Relaxed structures: Hf4CN2

Superlattices of Hf4CN2 and Zr4CN2 were built with (110) interfaces. Each has n planes of Hf and then n of Zr, and n was varied. Each stands free: its atoms and lattice relaxed, so the two kinds of layer share one in-plane lattice. The two pure crystals are given unstrained, in the same structure.

Hf2Zr2CN2 (I-4m2), 1 + 1 superlattice, relaxed in PBEsol (Quantum ESPRESSO):
{"group": "I-4m2", "cell": {"a": 4.564, "c": 9.13}, "sites": [["C", "2c", 0, 0.5, 0.25], ["Hf", "4f", 0, 0.5, 0.5005], ["N", "2b", 0, 0, 0.5], ["N", "2d", 0, 0.5, 0.75], ["Zr", "4e", 0, 0, 0.261]]}

Hf2Zr2CN2 (P2), 2 + 2 superlattice, relaxed in PBEsol (Quantum ESPRESSO):
{"group": "P2", "cell": {"a": 5.609, "b": 6.436, "c": 5.609, "beta": 110.07}, "sites": [["C", "1b", 0, 0.7463, 0.5], ["C", "1c", 0.5, 0.2538, 0], ["Hf", "2e", 0.2359, 0.4999, 0.7639], ["Hf", "2e", 0.252, 0.7503, 0.2516], ["N", "1a", 0, 0.5061, 0], ["N", "1b", 0, 0.255, 0.5], ["N", "1c", 0.5, 0.7452, 0], ["N", "1d", 0.5, 0.9934, 0.5], ["Zr", "2e", 0.2517, 0.2495, 0.2526], ["Zr", "2e", 0.2616, 0.0003, 0.7382]]}

Zr4CN2 (I-4m2), relaxed in r2SCAN (VASP):
{"group": "I-4m2", "cell": {"a": 4.616, "c": 9.349}, "sites": [["C", "2c", 0, 0.5, 0.25], ["N", "2b", 0, 0, 0.5], ["N", "2d", 0, 0.5, 0.75], ["Zr", "4e", 0, 0, 0.2638], ["Zr", "4f", 0, 0.5, 0.5002]]}

Zr4CN2 (I-4m2), relaxed in PBEsol (Quantum ESPRESSO):
{"group": "I-4m2", "cell": {"a": 4.576, "c": 9.268}, "sites": [["C", "2c", 0, 0.5, 0.25], ["N", "2b", 0, 0, 0.5], ["N", "2d", 0, 0.5, 0.75], ["Zr", "4e", 0, 0, 0.2641], ["Zr", "4f", 0, 0.5, 0.5007]]}
